Relaxed structures: MgZnO2

One point defect at a time was put into MgZnO2: O vacancy (next to 3 Mg and 1 Zn); Zn-on-Mg antisite (site 2 of 2); Mg-on-Zn antisite (site 1 of 2). The perfect cell has 32 atoms. Its lattice was held, and the atoms relaxed.

MgZnO2 (P-421m), relaxed in HSE06:
{"group": "P-42_1m", "cell": {"a": 4.564, "c": 9.125}, "sites": [["Mg", "2b", 0, 0, 0.5], ["Mg", "2c", 0, 0.5, 0.249], ["O", "4e", 0.2472, 0.2528, 0.3761], ["O", "4e", 0.2494, 0.7494, 0.1259], ["Zn", "2a", 0, 0, 0], ["Zn", "2c", 0, 0.5, 0.7483]]}

MgZnO2 (P-421m), relaxed in r2SCAN+rVV10:
{"group": "P-42_1m", "cell": {"a": 4.545, "c": 9.083}, "sites": [["Mg", "2b", 0, 0, 0.5], ["Mg", "2c", 0, 0.5, 0.2482], ["O", "4e", 0.2472, 0.2528, 0.3757], ["O", "4e", 0.25, 0.75, 0.1254], ["Zn", "2a", 0, 0, 0], ["Zn", "2c", 0, 0.5, 0.7487]]}

A neutral O vacancy (next to 3 Mg and 1 Zn) in MgZnO2 (P-421m), 32-atom cell, relaxed in HSE06:
31
Lattice="4.5643 4.5643 0 -4.5643 4.5643 0 0 -4.5643 9.1248" pbc="T T T"
Zn 2.266 2.306 0.006
Zn 0.018 4.552 0.008
Zn 4.54 4.581 0.006
Zn 2.294 6.828 0.008
O -3.42 3.43 1.128
O -1.148 5.702 1.128
O -1.155 1.13 1.176
O 1.152 3.437 1.176
Mg -0.049 6.895 2.199
Mg 0.008 2.274 2.268
Zn -2.283 4.565 2.291
Zn 2.137 4.71 2.436
O 1.134 1.148 3.433
O -1.125 3.407 3.429
O 3.438 3.409 3.416
Mg 0.001 -0.012 4.546
Mg 2.294 2.282 4.546
Mg -2.242 2.268 4.563
Mg 0.014 4.524 4.563
O 1.168 -1.152 5.665
O -1.142 1.115 5.702
O 3.434 1.115 5.665
O 1.167 3.424 5.702
Zn 0.009 -2.291 6.822
Mg 2.29 -0.007 6.834
Zn 0.01 2.273 6.845
Mg -2.275 -0.007 6.871
O -1.129 -1.153 7.977
O -3.421 1.139 7.98
O 1.158 1.124 7.968
O -1.143 3.425 7.968

A neutral O vacancy (next to 3 Mg and 1 Zn) in MgZnO2 (P-421m), 32-atom cell, relaxed in PBEsol:
31
Lattice="4.5595 4.5595 0 -4.5595 4.5595 0 0 -4.5595 9.1083" pbc="T T T"
Zn 2.262 2.308 0.011
Zn 0.022 4.547 0.007
Zn 4.531 4.577 0.011
Zn 2.292 6.817 0.007
O -3.407 3.433 1.115
O -1.153 5.686 1.115
O -1.169 1.117 1.174
O 1.163 3.449 1.174
Mg 0.008 2.272 2.248
Mg -0.048 6.887 2.179
Zn -2.281 4.561 2.283
Zn 2.126 4.713 2.439
O 1.135 1.145 3.418
O -1.126 3.406 3.412
O 3.427 3.412 3.395
Mg 0 -0.013 4.537
Mg -2.242 2.258 4.546
Mg 2.292 2.28 4.537
Mg 0.021 4.522 4.546
O 1.164 -1.157 5.658
O -1.14 1.114 5.699
O 3.437 1.115 5.658
O 1.166 3.42 5.699
Zn 0.011 -2.29 6.812
Mg 2.289 -0.01 6.83
Zn 0.009 2.271 6.833
Mg -2.273 -0.007 6.878
O -1.118 -1.162 7.974
O -3.426 1.147 7.982
O 1.151 1.129 7.959
O -1.134 3.414 7.964

A neutral O vacancy (next to 3 Mg and 1 Zn) in MgZnO2 (P-421m), 32-atom cell, relaxed in r2SCAN:
31
Lattice="4.5565 4.5565 0 -4.5565 4.5565 0 0 -4.5565 9.1059" pbc="T T T"
Zn 2.259 2.308 0.01
Zn 0.023 4.543 0.008
Zn 4.526 4.575 0.01
Zn 2.292 6.812 0.008
O -3.41 3.427 1.117
O -1.148 5.689 1.117
O -1.163 1.121 1.179
O 1.158 3.441 1.179
Mg -0.053 6.888 2.182
Mg 0.009 2.269 2.255
Zn -2.279 4.558 2.279
Zn 2.107 4.727 2.454
O 1.134 1.144 3.422
O -1.124 3.402 3.415
O 3.428 3.407 3.401
Mg 0 -0.014 4.535
Mg -2.235 2.258 4.546
Mg 2.292 2.278 4.535
Mg 0.021 4.514 4.546
O 1.167 -1.157 5.651
O -1.138 1.111 5.695
O 3.435 1.111 5.651
O 1.167 3.417 5.695
Zn 0.011 -2.289 6.81
Mg 2.288 -0.01 6.819
Zn 0.01 2.268 6.834
Mg -2.27 -0.008 6.868
O -1.122 -1.157 7.966
O -3.419 1.14 7.972
O 1.157 1.121 7.952
O -1.138 3.417 7.955

A neutral O vacancy (next to 3 Mg and 1 Zn) in MgZnO2 (P-421m), 32-atom cell, relaxed in r2SCAN+rVV10:
31
Lattice="4.5451 4.5451 0 -4.5451 4.5451 0 0 -4.5451 9.0833" pbc="T T T"
Zn 2.255 2.304 0.012
Zn 0.024 4.531 0.007
Zn 4.514 4.563 0.012
Zn 2.286 6.794 0.007
O -3.402 3.417 1.114
O -1.144 5.674 1.114
O -1.162 1.116 1.177
O 1.157 3.435 1.177
Mg 0.009 2.263 2.248
Mg -0.049 6.866 2.181
Zn -2.274 4.546 2.272
Zn 2.101 4.717 2.449
O 1.131 1.142 3.413
O -1.121 3.393 3.405
O 3.417 3.401 3.39
Mg -0.001 -0.013 4.524
Mg -2.233 2.25 4.532
Mg 2.286 2.273 4.524
Mg 0.023 4.505 4.532
O 1.163 -1.154 5.636
O 3.427 1.109 5.636
O -1.137 1.108 5.681
O 1.165 3.409 5.681
Zn 0.011 -2.283 6.794
Mg 2.283 -0.011 6.8
Zn 0.01 2.263 6.816
Mg -2.265 -0.007 6.854
O -1.119 -1.154 7.947
O 1.154 1.118 7.931
O -1.135 3.408 7.935
O -3.41 1.138 7.956

A neutral Zn-on-Mg antisite (site 2 of 2) in MgZnO2 (P-421m), 32-atom cell, relaxed in HSE06:
{"group": "I-4", "cell": {"a": 6.455, "c": 18.25}, "sites": [["Mg", "2c", 0, 0.5, 0.25], ["Mg", "4e", 0, 0, 0.2493], ["Mg", "8g", 0.249, 0.2503, 0.8754], ["O", "8g", 0.0002, 0.25, 0.9371], ["O", "8g", 0.0015, 0.25, 0.437], ["O", "8g", 0.0019, 0.7521, 0.6876], ["O", "8g", 0.0031, 0.7497, 0.1879], ["Zn", "2a", 0, 0, 0], ["Zn", "2b", 0, 0, 0.5], ["Zn", "2d", 0, 0.5, 0.75], ["Zn", "4f", 0, 0.5, 0.0001], ["Zn", "8g", 0.2488, 0.2503, 0.1256]]}

A neutral Zn-on-Mg antisite (site 2 of 2) in MgZnO2 (P-421m), 32-atom cell, relaxed in PBEsol:
{"group": "I-4", "cell": {"a": 6.448, "c": 18.217}, "sites": [["Mg", "2c", 0, 0.5, 0.25], ["Mg", "4e", 0, 0, 0.2492], ["Mg", "8g", 0.2482, 0.2508, 0.8761], ["O", "8g", 0.0002, 0.2496, 0.4374], ["O", "8g", 0.0009, 0.7512, 0.6875], ["O", "8g", 0.0018, 0.7497, 0.9378], ["O", "8g", 0.0029, 0.7496, 0.1874], ["Zn", "2a", 0, 0, 0], ["Zn", "2b", 0, 0, 0.5], ["Zn", "2d", 0, 0.5, 0.75], ["Zn", "4f", 0, 0.5, 0.0004], ["Zn", "8g", 0.2486, 0.2504, 0.1255]]}

A neutral Zn-on-Mg antisite (site 2 of 2) in MgZnO2 (P-421m), 32-atom cell, relaxed in r2SCAN:
{"group": "I-4", "cell": {"a": 6.444, "c": 18.212}, "sites": [["Mg", "2c", 0, 0.5, 0.25], ["Mg", "4e", 0, 0, 0.2492], ["Mg", "8g", 0.2487, 0.2505, 0.8757], ["O", "8g", 0.0004, 0.7499, 0.9374], ["O", "8g", 0.001, 0.2498, 0.4372], ["O", "8g", 0.0016, 0.7518, 0.6875], ["O", "8g", 0.0031, 0.7496, 0.1877], ["Zn", "2a", 0, 0, 0], ["Zn", "2b", 0, 0, 0.5], ["Zn", "2d", 0, 0.5, 0.75], ["Zn", "4f", 0, 0.5, 0.0002], ["Zn", "8g", 0.2488, 0.2503, 0.1255]]}

A neutral Zn-on-Mg antisite (site 2 of 2) in MgZnO2 (P-421m), 32-atom cell, relaxed in r2SCAN+rVV10:
{"group": "I-4", "cell": {"a": 6.428, "c": 18.167}, "sites": [["Mg", "2d", 0, 0.5, 0.75], ["Mg", "4e", 0, 0, 0.2507], ["Mg", "8g", 0.2487, 0.2505, 0.3757], ["O", "8g", 0.0004, 0.7499, 0.4374], ["O", "8g", 0.0011, 0.2498, 0.9372], ["O", "8g", 0.0016, 0.7518, 0.1875], ["O", "8g", 0.0031, 0.7497, 0.6877], ["Zn", "2a", 0, 0, 0], ["Zn", "2b", 0, 0, 0.5], ["Zn", "2c", 0, 0.5, 0.25], ["Zn", "4f", 0, 0.5, 0.5002], ["Zn", "8g", 0.2488, 0.2503, 0.6255]]}

A neutral Mg-on-Zn antisite (site 1 of 2) in MgZnO2 (P-421m), 32-atom cell, relaxed in HSE06:
32
Lattice="4.5643 4.5643 0 -4.5643 4.5643 0 0 -4.5643 9.1248" pbc="T T T"
O -1.138 1.144 1.147
O -3.427 3.42 1.148
O 1.138 3.42 1.147
O -1.138 5.709 1.148
Mg 0 2.282 2.271
Zn -2.282 4.564 2.294
Zn 2.282 4.564 2.295
Mg 0 6.847 2.272
O 1.129 1.153 3.431
O -1.129 3.411 3.431
O 3.436 3.41 3.432
O 1.128 5.718 3.432
Mg 0.003 -0.001 4.562
Mg -2.283 2.286 4.562
Mg 2.283 2.279 4.562
Mg -0.003 4.565 4.562
O 1.14 -1.142 5.704
O -1.155 1.127 5.694
O 3.424 1.142 5.704
O 1.155 3.438 5.694
Mg 0 -2.282 6.847
Mg 2.282 0 6.838
Zn 0 2.282 6.827
Mg -2.282 0 6.863
O -1.138 -1.144 7.971
O -3.426 1.144 7.971
O 1.146 1.136 7.973
O -1.146 3.428 7.973
Zn -2.283 -2.279 9.123
Zn -4.561 0 9.123
Zn -0.003 0 9.123
Zn -2.282 2.279 9.123

A neutral Mg-on-Zn antisite (site 1 of 2) in MgZnO2 (P-421m), 32-atom cell, relaxed in PBEsol:
32
Lattice="4.5595 4.5595 0 -4.5595 4.5595 0 0 -4.5595 9.1083" pbc="T T T"
Zn -2.283 2.283 0
Zn -4.556 4.556 0
Zn -0.003 4.563 0
Zn -2.276 6.836 0
O -1.146 1.134 1.133
O -3.417 3.422 1.14
O 1.146 3.426 1.133
O -1.143 5.697 1.14
Mg 0 2.28 2.247
Zn -2.28 4.559 2.287
Zn 2.28 4.559 2.289
Mg 0 6.839 2.256
O 1.128 1.151 3.412
O -1.128 3.408 3.412
O 3.43 3.41 3.418
O 1.13 5.709 3.418
Mg 0.005 0.001 4.552
Mg -2.279 2.284 4.552
Mg 2.279 2.275 4.552
Mg -0.005 4.559 4.552
O 1.139 -1.141 5.697
O -1.152 1.127 5.691
O 3.421 1.141 5.697
O 1.152 3.432 5.691
Mg 0 -2.28 6.845
Mg 2.28 0 6.837
Zn 0 2.28 6.817
Mg -2.28 0 6.867
O -1.136 -1.144 7.974
O -3.424 1.144 7.974
O 1.137 1.143 7.966
O -1.137 3.417 7.966

A neutral Mg-on-Zn antisite (site 1 of 2) in MgZnO2 (P-421m), 32-atom cell, relaxed in r2SCAN:
32
Lattice="4.5565 4.5565 0 -4.5565 4.5565 0 0 -4.5565 9.1059" pbc="T T T"
O -1.139 1.139 1.14
O -3.419 3.416 1.143
O 1.139 3.418 1.14
O -1.138 5.697 1.143
Mg 0 2.278 2.258
Zn -2.278 4.557 2.286
Zn 2.278 4.557 2.288
Mg 0 6.835 2.263
O 1.127 1.151 3.419
O -1.127 3.405 3.419
O 3.429 3.405 3.422
O 1.127 5.708 3.422
Mg 0.004 0 4.552
Mg -2.278 2.282 4.552
Mg 2.278 2.274 4.552
Mg -0.004 4.557 4.552
O 1.138 -1.14 5.694
O -1.153 1.125 5.685
O 3.418 1.14 5.694
O 1.153 3.431 5.685
Mg 0 -2.278 6.838
Mg 2.278 0 6.828
Zn 0 2.278 6.816
Mg -2.278 0 6.856
O -1.136 -1.142 7.961
O -3.421 1.142 7.961
O 1.141 1.137 7.96
O -1.141 3.42 7.96
Zn -2.28 -2.275 9.105
Zn -4.553 -0.002 9.105
Zn -0.003 0.002 9.105
Zn -2.276 2.275 9.105

A neutral Mg-on-Zn antisite (site 1 of 2) in MgZnO2 (P-421m), 32-atom cell, relaxed in r2SCAN+rVV10:
32
Lattice="4.5451 4.5451 0 -4.5451 4.5451 0 0 -4.5451 9.0833" pbc="T T T"
Zn -2.275 2.276 -0.001
Zn -4.542 4.543 -0.001
Zn -0.003 4.547 -0.001
Zn -2.271 6.814 -0.001
O -1.137 1.136 1.137
O -3.41 3.407 1.14
O 1.136 3.409 1.137
O -1.135 5.683 1.14
Mg 0 2.273 2.252
Zn -2.273 4.545 2.28
Zn 2.273 4.545 2.282
Mg 0 6.818 2.257
O 1.124 1.149 3.409
O -1.124 3.396 3.409
O 3.421 3.397 3.413
O 1.124 5.693 3.413
Mg 0.004 0 4.54
Mg -2.273 2.276 4.54
Mg 2.273 2.269 4.54
Mg -0.004 4.545 4.54
O 1.135 -1.137 5.68
O -1.15 1.122 5.671
O 3.41 1.137 5.68
O 1.15 3.423 5.671
Mg 0 -2.273 6.821
Mg -2.273 0 6.84
Mg 2.273 0 6.812
Zn 0 2.273 6.799
O -1.133 -1.139 7.942
O -3.412 1.139 7.942
O 1.138 1.134 7.941
O -1.138 3.411 7.941
